Relaxed structures: InGaAl2O6

One point defect at a time was put into InGaAl2O6: Al vacancy (site 1 of 2); Al-on-In antisite; Ga vacancy. The perfect cell has 40 atoms. Its lattice was held, and the atoms relaxed.

A neutral Al vacancy (site 1 of 2) in InGaAl2O6 (R3), 40-atom cell, spin-polarized, relaxed in PBE (VASP):
39
Lattice="5.0833 -2.9348 4.5256 -5.0833 -2.9348 4.5256 0 -5.8697 -4.5256" pbc="T T T"
Ga 0.003 -5.877 -3.187
O -1.135 -7.163 -2.258
O 1.688 -6.201 -2.256
O -0.55 -4.245 -2.26
Al 2.551 -7.383 -0.817
Al -2.578 -7.346 -0.839
Al -0.003 -2.876 -0.847
O 3.469 -8.817 0.025
O 0.938 -7.617 0.034
O -4.272 -7.407 0.017
O -2.004 -5.808 -0.003
O 1.032 -4.138 0.026
O 0.821 -1.408 0.028
O -1.671 -8.718 0.09
O 3.282 -5.914 0.105
O -1.628 -3.01 0.082
Ga -0.022 -8.645 1.364
Ga -2.337 -4.469 1.382
Ga 2.487 -4.424 1.359
O -1.075 -10.086 2.204
O 1.67 -9.151 2.174
O -3.651 -5.682 2.161
O 4.237 -4.71 2.234
O -3.107 -2.825 2.206
O 2.005 -2.764 2.233
O -0.616 -7.227 2.447
O -0.827 -4.63 2.419
O 1.511 -5.666 2.463
In 2.563 -7.388 2.962
In -2.62 -7.343 2.984
In 0.039 -2.868 2.977
Al -0.059 -5.848 3.574
O 0.67 -7.389 4.407
O 0.939 -4.54 4.466
O -1.681 -5.864 4.572
Al -0.036 -8.833 5.398
Al -2.525 -4.386 5.412
Al 2.576 -4.442 5.404
In 0.01 -5.858 7.44

A neutral Al-on-In antisite in InGaAl2O6 (R3), 40-atom cell, relaxed in PBE (VASP):
{"group": "R3", "cell": {"a": 10.167, "c": 13.577}, "sites": [["Al", "3a", 0, 0, 0.396], ["Al", "3a", 0, 0, 0.6043], ["Al", "3a", 0, 0, 0.8988], ["Al", "9b", 0.0066, 0.5046, 0.6042], ["Al", "9b", 0.1644, 0.3334, 0.7303], ["Ga", "3a", 0, 0, 0.1026], ["Ga", "9b", 0.1687, 0.8273, 0.439], ["In", "9b", 0.1654, 0.3334, 0.2228], ["O", "9b", 0.0043, 0.6701, 0.3383], ["O", "9b", 0.0134, 0.367, 0.4961], ["O", "9b", 0.0167, 0.8377, 0.8384], ["O", "9b", 0.0175, 0.8671, 0.498], ["O", "9b", 0.155, 0.0002, 0.9983], ["O", "9b", 0.1626, 0.4934, 0.0014], ["O", "9b", 0.1684, 0.0039, 0.6686], ["O", "9b", 0.1779, 0.7017, 0.8307]]}

A neutral Ga vacancy in InGaAl2O6 (R3), 40-atom cell, spin-polarized, relaxed in PBE (VASP):
{"group": "R3", "cell": {"a": 10.167, "c": 13.577}, "sites": [["Al", "3a", 0, 0, 0.3966], ["Al", "3a", 0, 0, 0.6041], ["Al", "9b", 0.0017, 0.4941, 0.3969], ["Al", "9b", 0.1669, 0.8299, 0.9418], ["Ga", "9b", 0.1628, 0.8265, 0.4344], ["In", "3a", 0, 0, 0.9211], ["In", "9b", 0.0006, 0.4973, 0.8853], ["O", "9b", 0.0031, 0.6687, 0.3389], ["O", "9b", 0.0034, 0.168, 0.3323], ["O", "9b", 0.0034, 0.1825, 0], ["O", "9b", 0.0122, 0.3152, 0.827], ["O", "9b", 0.0151, 0.8669, 0.4968], ["O", "9b", 0.0198, 0.8246, 0.8354], ["O", "9b", 0.165, 0.7104, 0.835], ["O", "9b", 0.1684, 0.0082, 0.6683]]}
